Computed properties of Co2Ir2Sb4TeSe3 (P1)

This crystal was built from IrAsTe (P213) by replacing 75% of the Te by Se in an ordered pattern, then replacing As by Sb, then replacing 50% of the Ir by Co in an ordered pattern.

Method
We optimised the atoms and lattice with plane-wave HSE06 in our DFT code. We then ran optB88-vdW+U (VASP; U = 3.32 eV on Co d) on the result. For comparison we relaxed it with r2SCAN (our DFT code).

Computing times, on virtual CPUs of a shared AMD EPYC server
Method | k-points | One run
HSE06 (our DFT code) | 3×3×3 | 1.8 min on 2 CPUs
r2SCAN (our DFT code) | 4×4×4 | 2 min on 1 CPU
optB88-vdW+U (VASP) | 4×4×4 | not given
MS2 (VASP) | 4×4×4 | not given
revPBE0 (VASP) | 2×2×2 | not given
One run is the wall time to compute the 12-atom cell from scratch, at fixed geometry with those k-points, plus any analysis of its bands, orbitals and charges, which differs between methods. Semilocal runs correct the energies, forces and stresses of HSE06 (our DFT code) for a coarse k-mesh, and a single run's time leaves them out.

The properties listed below are for a state with no moment on Co. Spin-orbit coupling is left out of the properties listed below, though the crystal holds Ir, Sb and Te. The HSE06 k-mesh is coarse, which can put its gap about 0.05 eV off.

Structure
The crystal is triclinic (P1). Its primitive cell in extended XYZ format, in Å:
12
Lattice="6.1522 -0.009 -0.0103 -0.0091 6.1511 -0.0282 -0.0104 -0.0282 6.1488" pbc="T T T"
Sb 3.905 3.899 3.822
Sb 5.393 2.325 0.77
Sb 0.765 5.339 2.313
Sb 2.326 0.702 5.333
Te 2.266 2.264 2.334
Se 0.713 3.774 5.343
Se 5.365 0.753 3.777
Se 3.791 5.413 0.757
Ir 6.099 6.079 6.079
Ir 3.046 3.112 -0.017
Co 3.128 -0.008 3.031
Co -0.002 3.031 3.12

Properties
Method | Band gap (eV) | Formation energy (eV/atom) | Volume per atom (Å³)
HSE06 | 1.20 | −0.440 | 19.39
r2SCAN | 0.70 | −0.366 | 19.70
optB88-vdW+U | 0.56 | n/a | n/a

In HSE06 the gap is indirect. revPBE0 typically makes a semiconductor's gap 0.6 eV too wide. The hybrid revPBE0 in the program VASP disagrees on the band gap, giving 2.07 eV.

Stability
At 0 K, HSE06 finds no imaginary vibration at the zone centre. Its HSE06 energy of mixing from Ir4Sb4TeSe3 and Co4Sb4TeSe3 in the R3 structure is +4 meV/atom.